Relaxed structures: SrFe2TiO6

In SrFe2TiO6, every Fe atom was replaced by Al or Ru. Each began in the structure of SrFe2TiO6, and the atoms and the lattice relaxed within its symmetry.

SrFe2TiO6 (P4/mmm), spin-polarized, unstable to distortion according to a learned potential, relaxed in PBEsol (GPAW) (doubtful):
{"group": "P4/mmm", "cell": {"a": 3.707, "c": 7.357}, "sites": [["Fe", "2g", 0, 0, 0.2542], ["O", "1a", 0, 0, 0], ["O", "1b", 0, 0, 0.5], ["O", "4i", 0, 0.5, 0.2878], ["Sr", "1c", 0.5, 0.5, 0], ["Ti", "1d", 0.5, 0.5, 0.5]]}

SrAl2TiO6 (P4/mmm), unstable to distortion according to a learned potential, relaxed in r2SCAN (VASP):
{"group": "P4/mmm", "cell": {"a": 3.664, "c": 7.308}, "sites": [["Al", "2g", 0, 0, 0.2562], ["O", "1a", 0, 0, 0], ["O", "1b", 0, 0, 0.5], ["O", "4i", 0, 0.5, 0.2843], ["Sr", "1c", 0.5, 0.5, 0], ["Ti", "1d", 0.5, 0.5, 0.5]]}

SrRu2TiO6 (P4/mmm), spin-polarized, unstable to distortion according to a learned potential, relaxed in PBEsol (GPAW) (doubtful):
{"group": "P4/mmm", "cell": {"a": 3.868, "c": 7.583}, "sites": [["O", "1a", 0, 0, 0], ["O", "1b", 0, 0, 0.5], ["O", "4i", 0, 0.5, 0.2946], ["Ru", "2g", 0, 0, 0.2563], ["Sr", "1c", 0.5, 0.5, 0], ["Ti", "1d", 0.5, 0.5, 0.5]]}

SrAl2TiO6 (P4/mmm), held on the lattice of SrFe2TiO6, relaxed in r2SCAN (VASP):
{"group": "P4/mmm", "cell": {"a": 3.807, "c": 7.41}, "sites": [["Al", "2g", 0, 0, 0.258], ["O", "1a", 0, 0, 0], ["O", "1b", 0, 0, 0.5], ["O", "4i", 0, 0.5, 0.2853], ["Sr", "1c", 0.5, 0.5, 0], ["Ti", "1d", 0.5, 0.5, 0.5]]}

SrAl2TiO6 (P4/mmm), held on the lattice of SrFe2TiO6, relaxed in PBEsol (GPAW):
{"group": "P4/mmm", "cell": {"a": 3.706, "c": 7.357}, "sites": [["Al", "2g", 0, 0, 0.256], ["O", "1a", 0, 0, 0], ["O", "1b", 0, 0, 0.5], ["O", "4i", 0, 0.5, 0.2854], ["Sr", "1c", 0.5, 0.5, 0], ["Ti", "1d", 0.5, 0.5, 0.5]]}
